Relaxed structures: TiPtTe4

In TiPtTe4, one Te atom in 16 (next to 3 Ti) was replaced by As, Sb or Bi. All runs used one cell of 24 atoms, in which the atoms and the lattice relaxed.

TiPtTe4 (P-3m1), relaxed in optB88-vdW (CP2K):
{"group": "P-3m1", "cell": {"a": 3.992, "c": 12.301}, "sites": [["Pt", "1a", 0, 0, 0], ["Te", "2d", "1/3", "2/3", 0.1184], ["Te", "2d", "1/3", "2/3", 0.6331], ["Ti", "1b", 0, 0, 0.5]]}

As substituting for Te (next to 3 Ti) in TiPtTe4 (P-3m1), 1 in 16, relaxed in r2SCAN+D3(BJ) (our DFT code):
{"group": "P3m1", "cell": {"a": 7.854, "c": 11.721}, "sites": [["As", "1a", 0, 0, 0.3789], ["Pt", "1c", "2/3", "1/3", 0.0029], ["Pt", "3d", 0.1666, 0.3332, 0.0008], ["Te", "1a", 0, 0, 0.8813], ["Te", "1b", "1/3", "2/3", 0.1201], ["Te", "1b", "1/3", "2/3", 0.6279], ["Te", "3d", 0.001, 0.5005, 0.3613], ["Te", "3d", 0.331, 0.1655, 0.1225], ["Te", "3d", 0.3359, 0.1679, 0.6371], ["Te", "3d", 0.5003, 0.0006, 0.8814], ["Ti", "1c", "2/3", "1/3", 0.4957], ["Ti", "3d", 0.1566, 0.3133, 0.4947]]}

As substituting for Te (next to 3 Ti) in TiPtTe4 (P-3m1), 1 in 16, relaxed in rVV10 (our DFT code):
{"group": "P3m1", "cell": {"a": 7.995, "c": 11.886}, "sites": [["As", "1a", 0, 0, 0.3786], ["Pt", "1c", "2/3", "1/3", 0.0025], ["Pt", "3d", 0.1666, 0.3331, 0.0005], ["Te", "1a", 0, 0, 0.8796], ["Te", "1b", "1/3", "2/3", 0.1214], ["Te", "1b", "1/3", "2/3", 0.6277], ["Te", "3d", 0.0014, 0.5007, 0.3622], ["Te", "3d", 0.3309, 0.1655, 0.1238], ["Te", "3d", 0.3359, 0.168, 0.6372], ["Te", "3d", 0.5002, 0.0004, 0.8796], ["Ti", "1c", "2/3", "1/3", 0.4955], ["Ti", "3d", 0.156, 0.3119, 0.4949]]}

As substituting for Te (next to 3 Ti) in TiPtTe4 (P-3m1), 1 in 16, relaxed in BEEF-vdW (VASP):
{"group": "P3m1", "cell": {"a": 7.964, "c": 12.149}, "sites": [["As", "1a", 0, 0, 0.382], ["Pt", "1c", "2/3", "1/3", 0.0026], ["Pt", "3d", 0.1666, 0.3331, 0.0008], ["Te", "1a", 0, 0, 0.8836], ["Te", "1b", "1/3", "2/3", 0.1178], ["Te", "1b", "1/3", "2/3", 0.624], ["Te", "3d", 0.0011, 0.5006, 0.3653], ["Te", "3d", 0.3313, 0.1657, 0.12], ["Te", "3d", 0.3358, 0.1679, 0.6337], ["Te", "3d", 0.5003, 0.0005, 0.8836], ["Ti", "1c", "2/3", "1/3", 0.4952], ["Ti", "3d", 0.156, 0.312, 0.4949]]}

As substituting for Te (next to 3 Ti) in TiPtTe4 (P-3m1), 1 in 16, relaxed in HSE06+D3(BJ) (our DFT code):
{"group": "P3m1", "cell": {"a": 7.725, "c": 11.198}, "sites": [["As", "1a", 0, 0, 0.3704], ["Pt", "1c", "2/3", "1/3", 0.003], ["Pt", "3d", 0.1665, 0.333, 0.0005], ["Te", "1a", 0, 0, 0.8762], ["Te", "1b", "1/3", "2/3", 0.1247], ["Te", "1b", "1/3", "2/3", 0.6331], ["Te", "3d", 0.0013, 0.5007, 0.3565], ["Te", "3d", 0.3303, 0.1651, 0.1277], ["Te", "3d", 0.3361, 0.1681, 0.6431], ["Te", "3d", 0.5002, 0.0004, 0.8762], ["Ti", "1c", "2/3", "1/3", 0.4963], ["Ti", "3d", 0.1562, 0.3124, 0.4948]]}

Sb substituting for Te (next to 3 Ti) in TiPtTe4 (P-3m1), 1 in 16, relaxed in r2SCAN+D3(BJ) (our DFT code):
{"group": "P3m1", "cell": {"a": 7.866, "c": 11.767}, "sites": [["Pt", "1c", "2/3", "1/3", 0.0033], ["Pt", "3d", 0.1666, 0.3331, 0.0023], ["Sb", "1a", 0, 0, 0.3573], ["Te", "1a", 0, 0, 0.8827], ["Te", "1b", "1/3", "2/3", 0.1208], ["Te", "1b", "1/3", "2/3", 0.6337], ["Te", "3d", 0.3311, 0.1655, 0.1226], ["Te", "3d", 0.3327, 0.1663, 0.635], ["Te", "3d", 0.5002, 0.0005, 0.8831], ["Te", "3d", 0.5006, 0.0011, 0.3609], ["Ti", "1c", "2/3", "1/3", 0.4984], ["Ti", "3d", 0.1653, 0.3306, 0.4974]]}

Sb substituting for Te (next to 3 Ti) in TiPtTe4 (P-3m1), 1 in 16, relaxed in rVV10 (our DFT code):
{"group": "P3m1", "cell": {"a": 8.007, "c": 11.946}, "sites": [["Pt", "1c", "2/3", "1/3", 0.0023], ["Pt", "3d", 0.1666, 0.3332, 0.0014], ["Sb", "1a", 0, 0, 0.3591], ["Te", "1a", 0, 0, 0.8805], ["Te", "1b", "1/3", "2/3", 0.1216], ["Te", "1b", "1/3", "2/3", 0.6343], ["Te", "3d", 0.3312, 0.1656, 0.1232], ["Te", "3d", 0.3327, 0.1664, 0.6353], ["Te", "3d", 0.5002, 0.0004, 0.8808], ["Te", "3d", 0.5005, 0.001, 0.3621], ["Ti", "1c", "2/3", "1/3", 0.4988], ["Ti", "3d", 0.1654, 0.3309, 0.4984]]}

Sb substituting for Te (next to 3 Ti) in TiPtTe4 (P-3m1), 1 in 16, relaxed in BEEF-vdW (VASP):
{"group": "P3m1", "cell": {"a": 7.976, "c": 12.2}, "sites": [["Pt", "1c", "2/3", "1/3", 0.0038], ["Pt", "3d", 0.1666, 0.3331, 0.0027], ["Sb", "1a", 0, 0, 0.3611], ["Te", "1a", 0, 0, 0.8854], ["Te", "1b", "1/3", "2/3", 0.119], ["Te", "1b", "1/3", "2/3", 0.6301], ["Te", "3d", 0.3312, 0.1656, 0.1206], ["Te", "3d", 0.3326, 0.1663, 0.6306], ["Te", "3d", 0.5003, 0.0006, 0.8858], ["Te", "3d", 0.5006, 0.0012, 0.3639], ["Ti", "1c", "2/3", "1/3", 0.4976], ["Ti", "3d", 0.1658, 0.3316, 0.4973]]}

Sb substituting for Te (next to 3 Ti) in TiPtTe4 (P-3m1), 1 in 16, relaxed in HSE06+D3(BJ) (our DFT code):
{"group": "P3m1", "cell": {"a": 7.733, "c": 11.262}, "sites": [["Pt", "1c", "2/3", "1/3", 0.0021], ["Pt", "3d", 0.1666, 0.3332, 0.0013], ["Sb", "1a", 0, 0, 0.3524], ["Te", "1a", 0, 0, 0.8771], ["Te", "1b", "1/3", "2/3", 0.125], ["Te", "1b", "1/3", "2/3", 0.64], ["Te", "3d", 0.3312, 0.1656, 0.1266], ["Te", "3d", 0.3332, 0.1666, 0.6416], ["Te", "3d", 0.5002, 0.0003, 0.8773], ["Te", "3d", 0.5005, 0.001, 0.3563], ["Ti", "1c", "2/3", "1/3", 0.4991], ["Ti", "3d", 0.1651, 0.3302, 0.4982]]}

Bi substituting for Te (next to 3 Ti) in TiPtTe4 (P-3m1), 1 in 16, relaxed in r2SCAN+D3(BJ) (our DFT code):
{"group": "P3m1", "cell": {"a": 7.87, "c": 11.834}, "sites": [["Bi", "1a", 0, 0, 0.352], ["Pt", "1c", "2/3", "1/3", 0.0025], ["Pt", "3d", 0.1666, 0.3332, 0.0017], ["Te", "1a", 0, 0, 0.8826], ["Te", "1b", "1/3", "2/3", 0.12], ["Te", "1b", "1/3", "2/3", 0.637], ["Te", "3d", 0.3312, 0.1656, 0.1212], ["Te", "3d", 0.3316, 0.1658, 0.6341], ["Te", "3d", 0.5003, 0.0006, 0.8832], ["Te", "3d", 0.5007, 0.0015, 0.3621], ["Ti", "1c", "2/3", "1/3", 0.4997], ["Ti", "3d", 0.1688, 0.3376, 0.4997]]}

Bi substituting for Te (next to 3 Ti) in TiPtTe4 (P-3m1), 1 in 16, relaxed in rVV10 (our DFT code):
{"group": "P3m1", "cell": {"a": 8.013, "c": 11.994}, "sites": [["Bi", "1a", 0, 0, 0.3527], ["Pt", "1c", "2/3", "1/3", 0.0018], ["Pt", "3d", 0.1666, 0.3333, 0.001], ["Te", "1a", 0, 0, 0.8805], ["Te", "1b", "1/3", "2/3", 0.121], ["Te", "1b", "1/3", "2/3", 0.6379], ["Te", "3d", 0.3312, 0.1656, 0.122], ["Te", "3d", 0.3313, 0.1656, 0.6344], ["Te", "3d", 0.5003, 0.0006, 0.881], ["Te", "3d", 0.5007, 0.0015, 0.3628], ["Ti", "1c", "2/3", "1/3", 0.5005], ["Ti", "3d", 0.1695, 0.339, 0.5005]]}

Bi substituting for Te (next to 3 Ti) in TiPtTe4 (P-3m1), 1 in 16, relaxed in BEEF-vdW (VASP):
{"group": "P3m1", "cell": {"a": 7.982, "c": 12.268}, "sites": [["Bi", "1a", 0, 0, 0.3547], ["Pt", "1c", "2/3", "1/3", 0.0029], ["Pt", "3d", 0.1666, 0.3332, 0.0019], ["Te", "1a", 0, 0, 0.8851], ["Te", "1b", "1/3", "2/3", 0.1177], ["Te", "1b", "1/3", "2/3", 0.6345], ["Te", "3d", 0.331, 0.1655, 0.6299], ["Te", "3d", 0.3311, 0.1655, 0.1189], ["Te", "3d", 0.5003, 0.0006, 0.8857], ["Te", "3d", 0.5008, 0.0016, 0.3654], ["Ti", "1c", "2/3", "1/3", 0.4998], ["Ti", "3d", 0.1702, 0.3404, 0.5]]}

Bi substituting for Te (next to 3 Ti) in TiPtTe4 (P-3m1), 1 in 16, relaxed in HSE06+D3(BJ) (our DFT code):
{"group": "P3m1", "cell": {"a": 7.741, "c": 11.315}, "sites": [["Bi", "1a", 0, 0, 0.3488], ["Pt", "1c", "2/3", "1/3", 0.0008], ["Pt", "3d", 0.1667, 0.3333, 0.0006], ["Te", "1a", 0, 0, 0.877], ["Te", "1b", "1/3", "2/3", 0.1241], ["Te", "1b", "1/3", "2/3", 0.6433], ["Te", "3d", 0.332, 0.166, 0.1248], ["Te", "3d", 0.3324, 0.1662, 0.6413], ["Te", "3d", 0.5002, 0.0003, 0.8771], ["Te", "3d", 0.5008, 0.0015, 0.3575], ["Ti", "1c", "2/3", "1/3", 0.5006], ["Ti", "3d", 0.1683, 0.3367, 0.5005]]}

Bi substituting for Te (next to 3 Ti) in TiPtTe4 (P-3m1), 1 in 16, relaxed in optB88-vdW (CP2K):
{"group": "P3m1", "cell": {"a": 7.996, "c": 12.24}, "sites": [["Bi", "1a", 0, 0, 0.3566], ["Pt", "1c", "2/3", "1/3", 0.0018], ["Pt", "3d", 0.1666, 0.3332, 0.0011], ["Te", "1a", 0, 0, 0.882], ["Te", "1b", "1/3", "2/3", 0.1195], ["Te", "1b", "1/3", "2/3", 0.635], ["Te", "3d", 0.3315, 0.1657, 0.6313], ["Te", "3d", 0.3316, 0.1658, 0.1203], ["Te", "3d", 0.5002, 0.0005, 0.8825], ["Te", "3d", 0.5007, 0.0013, 0.3659], ["Ti", "1c", "2/3", "1/3", 0.5001], ["Ti", "3d", 0.1695, 0.339, 0.5006]]}
